P2S3 (Pnma)

This crystal was built from P2Se3 (Pnma; itself made from Sb2Se3 by substitution) by replacing Se by S.

How was it computed?
We optimised the atoms and lattice with plane-wave PBE+D3(BJ) in VASP, keeping the symmetry. We then ran the hybrid HSE06@PBE (GPAW) on the result.

Computing times, on virtual CPUs of a shared server
Method | k-points | One run
PBE+D3(BJ) (VASP) | 2×6×2 | not given
HSE06@PBE (GPAW) | 1×3×1 | 32 s on 4 CPUs
One run is the wall time to compute the 20-atom cell from scratch, at fixed geometry with those k-points, plus any analysis of its bands, orbitals and charges, which differs between methods.

A machine-learned potential finds that this structure, once disturbed, distorts and gains at least 45 meV per atom. The HSE06@PBE k-mesh misses a band edge, which was reached by a step of 0.26 eV along the PBE+D3(BJ) bands. The formation energy's elemental references include orthorhombic P and the S8 molecule. In PBE+D3(BJ), the conduction edge lies off the points of symmetry and was only roughly located, which at times puts the electron mass 10% or more off. In PBE+D3(BJ), the valence edge lies off the points of symmetry and was only roughly located, which at times puts the hole mass 10% or more off.

Where are the atoms?
data_P2S3
_symmetry_space_group_name_H-M 'Pnma'
_symmetry_Int_Tables_number 62
_cell_length_a 10.676
_cell_length_b 3.338
_cell_length_c 10.82
_cell_angle_alpha 90
_cell_angle_beta 90
_cell_angle_gamma 90
loop_
_atom_site_label
_atom_site_fract_x
_atom_site_fract_y
_atom_site_fract_z
P1 0.1275 0.75 0.0407
P2 0.0573 0.25 0.3234
S1 0.0568 0.25 0.8861
S2 0.2014 0.25 0.1854
S3 0.1338 0.75 0.4351

What does the calculation predict?
Property | PBE+D3(BJ) | HSE06@PBE
Band gap (eV) | 0.70 | 1.21
Formation energy (eV/atom) | −0.139 | n/a
Volume per atom (Å³) | 19.28 | n/a
Harmonic-mean electron mass (m_e) | 0.352 | n/a
Harmonic-mean hole mass (m_e) | 0.59 | n/a

In PBE+D3(BJ) the gap is indirect; the valence edge is mainly S p. The machine-learned potential PET-MAD-S 1.6+D3(BJ) has no result, as it relaxes the parent to another structure.